Crystal record: TiW3C2Si2 (P3m1)

TiW3C2Si2 was derived from TiCr3C2Si2 (P3m1; itself made from TiCr3Al2C2 by substitution) by replacing Cr by W.

GPAW relaxed the cell in PBEsol, with GPAW's PBE PAW data sets, plane waves to 550 eV, Gaussian smearing of 0.1 eV. A copy was also relaxed with the machine-learned potential MACE-MPA-0 and r2SCAN (VASP).

Computing times, on virtual CPUs of a shared Intel Xeon (Granite Rapids) server
Method | k-points | One run
PBEsol (GPAW) | 14×14×3 | 1.7 min on 4 CPUs
r2SCAN (VASP) | 14×14×3 | not given
MACE-MPA-0 | n/a | under 1 s on 1 CPU
One run is the wall time to compute the 8-atom cell from scratch, at fixed geometry with those k-points, plus any analysis of its bands, orbitals and charges, which differs between methods.

The formation energy's elemental references include diamond-cubic C. The density of states is a broadened average over interpolated bands, and can be 20% or more from the value at the Fermi level itself.

{"space_group": "P3m1 (No. 156)", "abc_angstrom": [3.097, 3.097, 12.187], "angles": [90, 90, 120], "sites": [["C", "1c", 0.6667, 0.3333, 0.5004], ["C", "1c", 0.6667, 0.3333, 0.9996], ["Si", "1b", 0.3333, 0.6667, 0.7498], ["Si", "1a", 0, 0, 0.2477], ["Ti", "1b", 0.3333, 0.6667, 0.4071], ["W", "1a", 0, 0, 0.5946], ["W", "1a", 0, 0, 0.906], ["W", "1b", 0.3333, 0.6667, 0.0947]]}

At 0 K, MACE-MPA-0 finds no imaginary vibration in a supercell of 32 atoms.

Method | Formation energy (eV/atom) | Volume per atom (Å³) | Bulk modulus (GPa) | Density of states at E_F (states/eV per atom)
PBEsol | −0.272 | 12.65 | n/a | 0.47
MACE-MPA-0 | −0.231 | 12.58 | 206 | n/a
r2SCAN | −0.199 | 12.83 | n/a | 0.42

It has no band gap in PBEsol. Local-orbital PBEsol in the program CP2K has no result, as it didn't converge within the allowed steps.